Relaxed structures: Zn3CdHg2S6

In Zn3CdHg2S6, every Cd atom was replaced by Mg, Sn or Pb. Each began in the structure of Zn3CdHg2S6, and the atoms and the lattice relaxed within its symmetry.

Zn3CdHg2S6 (P1), relaxed in PBEsol0:
12
Lattice="5.9245 -3.4239 0.0029 5.922 3.4195 0.0017 0.0025 -0.0011 6.4645" pbc="T T T"
Zn 7.936 -1.166 0.006
Zn 3.947 -1.103 0.004
S 8.023 -1.203 2.331
S 3.94 -1.001 2.329
S 5.817 2.212 2.531
Zn 3.913 1.121 3.24
Hg 5.924 -2.224 3.263
Cd 7.941 1.116 3.253
S 3.818 1.058 5.576
S 5.928 -2.147 5.784
S 8.026 1.061 5.764
Hg 5.881 2.241 6.463

MgZn3Hg2S6 (P1), relaxed in PBEsol:
12
Lattice="5.9013 -3.4117 0.0068 5.8985 3.4069 0.0034 0.0056 -0.0032 6.441" pbc="T T T"
Zn 7.912 -1.153 0.017
Zn 3.925 -1.104 0.011
Hg 5.879 2.218 0.004
S 7.998 -1.142 2.338
S 3.865 -1.012 2.332
S 5.828 2.172 2.55
Hg 5.892 -2.208 3.247
Zn 3.89 1.119 3.225
Mg 7.903 1.115 3.239
S 3.801 1.045 5.559
S 8.021 1.042 5.683
S 5.912 -2.135 5.785

MgZn3Hg2S6 (P1), relaxed in r2SCAN:
12
Lattice="5.9413 -3.4334 0.0065 5.9395 3.4303 0.0037 0.0056 -0.0026 6.4798" pbc="T T T"
Zn 7.967 -1.154 0.018
Zn 3.946 -1.112 0.012
S 3.879 -1.022 2.348
S 8.061 -1.136 2.354
S 5.879 2.173 2.575
Zn 3.918 1.125 3.242
Hg 5.936 -2.224 3.263
Mg 7.961 1.122 3.257
S 3.819 1.05 5.592
S 8.08 1.049 5.703
S 5.952 -2.138 5.827
Hg 5.923 2.231 6.483

MgZn3Hg2S6 (P1), relaxed in PBEsol0:
12
Lattice="5.8926 -3.4054 0.0055 5.8905 3.4019 0.0025 0.0043 -0.0028 6.4274" pbc="T T T"
Zn 3.917 -1.106 0.011
Zn 7.897 -1.149 0.015
Hg 5.871 2.218 0.004
S 7.979 -1.136 2.34
S 3.862 -1.02 2.335
S 5.829 2.173 2.537
Hg 5.887 -2.209 3.236
Zn 3.889 1.119 3.218
Mg 7.89 1.115 3.228
S 3.804 1.05 5.555
S 7.995 1.048 5.663
S 5.901 -2.14 5.763

Zn3SnHg2S6 (P1), relaxed in PBEsol:
12
Lattice="5.9672 -3.4614 -0.0015 5.972 3.4697 0.0019 0 0.0033 6.6506" pbc="T T T"
S 8.066 -1.391 2.306
S 4.124 -0.904 2.304
S 5.763 2.322 2.544
Zn 3.946 1.149 3.328
Sn 8.042 1.121 3.345
Hg 5.957 -2.24 3.408
S 3.829 1.078 5.675
S 5.958 -2.156 5.92
S 8.083 1.087 6.234
Zn 7.991 -1.216 6.644
Zn 4.004 -1.07 6.642
Hg 5.872 2.296 6.637

Zn3SnHg2S6 (P1), relaxed in r2SCAN:
12
Lattice="5.9862 -3.4733 -0.0183 6.001 3.4989 -0.0098 -0.0158 0.0081 6.7323" pbc="T T T"
S 8.095 -1.377 2.304
S 4.135 -0.902 2.31
S 5.811 2.328 2.574
Zn 3.965 1.161 3.348
Hg 5.985 -2.248 3.442
Sn 8.096 1.135 3.371
S 3.811 1.096 5.72
S 5.951 -2.146 5.974
S 8.093 1.112 6.326
Zn 7.994 -1.201 6.707
Zn 3.988 -1.058 6.714
Hg 5.869 2.321 6.703

Zn3SnHg2S6 (P1), relaxed in PBEsol0:
12
Lattice="5.9431 -3.4417 -0.0113 5.958 3.4675 -0.0145 -0.0146 -0.0031 6.6632" pbc="T T T"
S 8.026 -1.365 2.301
S 4.113 -0.906 2.298
S 5.761 2.315 2.525
Zn 3.938 1.15 3.323
Sn 8.026 1.133 3.328
Hg 5.939 -2.237 3.397
S 3.807 1.083 5.676
S 5.914 -2.159 5.9
S 8.024 1.095 6.271
Zn 7.935 -1.206 6.643
Zn 3.968 -1.069 6.643
Hg 5.835 2.296 6.629

Zn3PbHg2S6 (P1), relaxed in PBEsol:
12
Lattice="6.0257 -3.4904 0.0104 6.0225 3.4847 0.0085 0.0103 -0.0018 6.6116" pbc="T T T"
S 8.14 -1.467 2.311
S 4.217 -0.893 2.3
S 5.748 2.374 2.534
Zn 3.976 1.15 3.313
Pb 8.098 1.128 3.308
Hg 6.015 -2.251 3.408
S 3.88 1.07 5.656
S 6.035 -2.185 5.91
S 8.176 1.074 6.196
Zn 8.084 -1.247 6.621
Zn 4.065 -1.093 6.611
Hg 5.939 2.291 6.607

Zn3PbHg2S6 (P1), relaxed in r2SCAN:
12
Lattice="6.0715 -3.5155 0.01 6.0705 3.5138 0.0087 0.0101 -0.0011 6.664" pbc="T T T"
Zn 8.136 -1.252 0.013
S 8.206 -1.475 2.327
S 4.252 -0.897 2.316
S 5.793 2.395 2.56
Pb 8.164 1.142 3.33
Zn 4.009 1.159 3.328
Hg 6.066 -2.261 3.442
S 3.899 1.075 5.692
S 6.08 -2.192 5.961
S 8.246 1.082 6.246
Zn 4.094 -1.098 6.667
Hg 5.98 2.304 6.66

Zn3PbHg2S6 (P1), relaxed in PBEsol0:
12
Lattice="6.0193 -3.4842 0.0066 6.0195 3.4846 0.0037 0.0055 -0.0027 6.5989" pbc="T T T"
S 8.126 -1.461 2.31
S 4.22 -0.898 2.302
S 5.747 2.378 2.519
Pb 8.09 1.134 3.285
Zn 3.978 1.151 3.305
Hg 6.013 -2.253 3.39
S 3.882 1.077 5.651
S 6.022 -2.193 5.883
S 8.151 1.083 6.18
Zn 8.065 -1.242 6.605
Zn 4.055 -1.093 6.598
Hg 5.929 2.297 6.59

Zn3PbHg2S6 (P1), held on the lattice of Zn3CdHg2S6, relaxed in HSE06:
12
Lattice="6.0015 -3.4679 0.0025 5.9994 3.4643 0.0015 0.0022 -0.001 6.5424" pbc="T T T"
S 8.105 -1.461 2.284
S 4.216 -0.889 2.275
S 5.741 2.362 2.504
Zn 3.969 1.148 3.277
Pb 8.077 1.125 3.252
Hg 5.999 -2.236 3.365
S 3.852 1.07 5.599
S 5.992 -2.18 5.843
S 8.116 1.076 6.125
Zn 8.03 -1.235 6.536
Zn 4.03 -1.087 6.53
Hg 5.896 2.276 6.523

Zn3PbHg2S6 (P1), held on the lattice of Zn3CdHg2S6, relaxed in PBEsol:
12
Lattice="5.9315 -3.4293 0.0032 5.928 3.4233 0.0021 0.0029 -0.001 6.4756" pbc="T T T"
S 8.017 -1.454 2.247
S 4.18 -0.861 2.232
S 5.681 2.33 2.488
Zn 3.923 1.138 3.246
Pb 8.004 1.106 3.229
Hg 5.927 -2.203 3.346
S 3.789 1.05 5.531
S 5.917 -2.151 5.801
S 8.021 1.056 6.077
Zn 7.934 -1.223 6.462
Zn 3.975 -1.074 6.453
Hg 5.812 2.241 6.456

Zn3PbHg2S6 (P1), held on the lattice of Zn3CdHg2S6, relaxed in r2SCAN:
12
Lattice="5.9789 -3.456 0.0038 5.9759 3.4508 0.0028 0.0036 -0.0009 6.5238" pbc="T T T"
S 4.213 -0.868 2.249
S 8.086 -1.463 2.265
S 5.722 2.353 2.511
Pb 8.065 1.119 3.249
Zn 3.956 1.146 3.261
Hg 5.98 -2.213 3.379
S 3.812 1.052 5.564
S 5.966 -2.161 5.849
S 8.094 1.061 6.121
Zn 8 -1.234 6.516
Zn 4.007 -1.082 6.507
Hg 5.857 2.251 6.503

Zn3PbHg2S6 (P1), held on the lattice of Zn3CdHg2S6, relaxed in PBEsol0:
12
Lattice="5.925 -3.4241 0.0029 5.9224 3.4196 0.0016 0.0025 -0.0011 6.465" pbc="T T T"
S 8.006 -1.45 2.25
S 4.179 -0.869 2.237
S 5.679 2.33 2.479
Zn 3.924 1.135 3.243
Pb 7.992 1.107 3.216
Hg 5.926 -2.205 3.332
S 3.795 1.056 5.53
S 5.908 -2.156 5.778
S 8.001 1.062 6.067
Zn 3.97 -1.074 6.446
Hg 5.807 2.246 6.447
Zn 7.919 -1.22 6.453
